Relaxed structures: La8SbP3Te4

One point defect at a time was put into La8SbP3Te4: P vacancy; Te vacancy (site 2 of 2). The perfect cell has 32 atoms. Its lattice was held, and the atoms relaxed.

La8SbP3Te4 (R-3m), relaxed in r2SCAN:
{"group": "R-3m", "cell": {"a": 8.893, "c": 22.388}, "sites": [["La", "6c", 0, 0, 0.2615], ["La", "18h", 0.0137, 0.5069, 0.2588], ["P", "9e", 0, 0.5, 0], ["Sb", "3a", 0, 0, 0], ["Te", "3b", 0, 0, 0.5], ["Te", "9d", 0, 0.5, 0.5]]}

La8SbP3Te4 (R-3m), relaxed in PBEsol:
{"group": "R-3m", "cell": {"a": 8.754, "c": 22.042}, "sites": [["La", "6c", 0, 0, 0.261], ["La", "18h", 0.0135, 0.5067, 0.2583], ["P", "9e", 0, 0.5, 0], ["Sb", "3a", 0, 0, 0], ["Te", "3b", 0, 0, 0.5], ["Te", "9d", 0, 0.5, 0.5]]}

A neutral P vacancy in La8SbP3Te4 (R-3m), 32-atom cell, relaxed in r2SCAN:
{"group": "C2/m", "cell": {"a": 15.403, "b": 8.893, "c": 15.784, "beta": 108.98}, "sites": [["La", "4i", 0.1301, 0.5, 0.8916], ["La", "4i", 0.1353, 0, 0.3919], ["La", "4i", 0.1364, 0, 0.8884], ["La", "4i", 0.137, 0.5, 0.3894], ["La", "8j", 0.1235, 0.261, 0.1121], ["La", "8j", 0.1295, 0.2488, 0.6147], ["P", "2b", 0, 0.5, 0], ["P", "4e", 0.25, 0.25, 0], ["P", "4f", 0.25, 0.25, 0.5], ["Sb", "2a", 0, 0, 0], ["Sb", "2d", 0, 0.5, 0.5], ["Te", "4i", 0.2487, 0, 0.2497], ["Te", "4i", 0.2495, 0, 0.7498], ["Te", "8j", 0.0004, 0.2487, 0.7489]]}

A neutral P vacancy in La8SbP3Te4 (R-3m), 32-atom cell, relaxed in PBEsol:
{"group": "C2/m", "cell": {"a": 15.162, "b": 8.754, "c": 15.54, "beta": 108.98}, "sites": [["La", "4i", 0.1299, 0.5, 0.8908], ["La", "4i", 0.1348, 0, 0.3911], ["La", "4i", 0.136, 0, 0.8875], ["La", "4i", 0.1364, 0.5, 0.3884], ["La", "8j", 0.1237, 0.2608, 0.1129], ["La", "8j", 0.1293, 0.2482, 0.6153], ["P", "2b", 0, 0.5, 0], ["P", "4e", 0.25, 0.25, 0], ["P", "4f", 0.25, 0.25, 0.5], ["Sb", "2a", 0, 0, 0], ["Sb", "2d", 0, 0.5, 0.5], ["Te", "4i", 0.2489, 0, 0.2499], ["Te", "4i", 0.2494, 0, 0.7497], ["Te", "8j", 0.0004, 0.2487, 0.7489]]}

A neutral Te vacancy (site 2 of 2) in La8SbP3Te4 (R-3m), 32-atom cell, relaxed in r2SCAN:
{"group": "C2/m", "cell": {"a": 15.403, "b": 8.893, "c": 15.784, "beta": 108.98}, "sites": [["La", "4i", 0.1133, 0.5, 0.8605], ["La", "4i", 0.1135, 0, 0.3624], ["La", "4i", 0.119, 0, 0.8576], ["La", "4i", 0.1194, 0.5, 0.3579], ["La", "8j", 0.126, 0.2595, 0.1387], ["La", "8j", 0.1267, 0.2372, 0.6384], ["P", "4i", 0.2495, 0, 0.7474], ["P", "8j", 0.0001, 0.2501, 0.2507], ["Sb", "4i", 0.2492, 0.5, 0.7484], ["Te", "2a", 0, 0, 0], ["Te", "2b", 0, 0.5, 0], ["Te", "2c", 0, 0, 0.5], ["Te", "4e", 0.25, 0.25, 0], ["Te", "4f", 0.25, 0.25, 0.5]]}

A neutral Te vacancy (site 2 of 2) in La8SbP3Te4 (R-3m), 32-atom cell, relaxed in PBEsol:
{"group": "C2/m", "cell": {"a": 15.162, "b": 8.754, "c": 15.54, "beta": 108.98}, "sites": [["La", "4i", 0.1138, 0.5, 0.8615], ["La", "4i", 0.1139, 0, 0.3632], ["La", "4i", 0.1192, 0, 0.8583], ["La", "4i", 0.1201, 0.5, 0.3578], ["La", "8j", 0.1257, 0.2592, 0.1378], ["La", "8j", 0.127, 0.2362, 0.6383], ["P", "4i", 0.2497, 0, 0.7476], ["P", "8j", 0, 0.2503, 0.2508], ["Sb", "4i", 0.2491, 0.5, 0.7484], ["Te", "2a", 0, 0, 0], ["Te", "2b", 0, 0.5, 0], ["Te", "2c", 0, 0, 0.5], ["Te", "4e", 0.25, 0.25, 0], ["Te", "4f", 0.25, 0.25, 0.5]]}
